Relaxed structures: TaRuSb

In TaRuSb, one Ta atom in 8 was replaced by V, Mo or W. All runs used one cell of 24 atoms, in which the atoms and the lattice relaxed.

V substituting for Ta in TaRuSb (F-43m), 1 in 8, relaxed in PBEsol (VASP):
{"group": "F-43m", "cell": {"a": 12.214}, "sites": [["Ru", "16e", 0.1242, 0.1242, 0.1242], ["Ru", "16e", 0.125, 0.125, 0.625], ["Sb", "4c", 0.25, 0.25, 0.25], ["Sb", "4d", 0.25, 0.25, 0.75], ["Sb", "24f", 0, 0, 0.2487], ["Ta", "4b", 0, 0, 0.5], ["Ta", "24g", 0.0001, 0.25, 0.25], ["V", "4a", 0, 0, 0]]}

Mo substituting for Ta in TaRuSb (F-43m), 1 in 8, spin-polarized, relaxed in PBEsol (VASP):
{"group": "F-43m", "cell": {"a": 12.23}, "sites": [["Mo", "4a", 0, 0, 0], ["Ru", "16e", 0.1241, 0.1241, 0.1241], ["Ru", "16e", 0.1251, 0.1251, 0.6251], ["Sb", "4c", 0.25, 0.25, 0.25], ["Sb", "4d", 0.25, 0.25, 0.75], ["Sb", "24f", 0, 0, 0.2498], ["Ta", "4b", 0, 0, 0.5], ["Ta", "24g", 0.0001, 0.25, 0.25]]}

W substituting for Ta in TaRuSb (F-43m), 1 in 8, spin-polarized, relaxed in PBEsol (VASP):
{"group": "F-43m", "cell": {"a": 12.231}, "sites": [["Ru", "16e", 0.1236, 0.1236, 0.1236], ["Ru", "16e", 0.1252, 0.1252, 0.6252], ["Sb", "4c", 0.25, 0.25, 0.25], ["Sb", "4d", 0.25, 0.25, 0.75], ["Sb", "24f", 0, 0, 0.2502], ["Ta", "4b", 0, 0, 0.5], ["Ta", "24g", 0, 0.25, 0.75], ["W", "4a", 0, 0, 0]]}
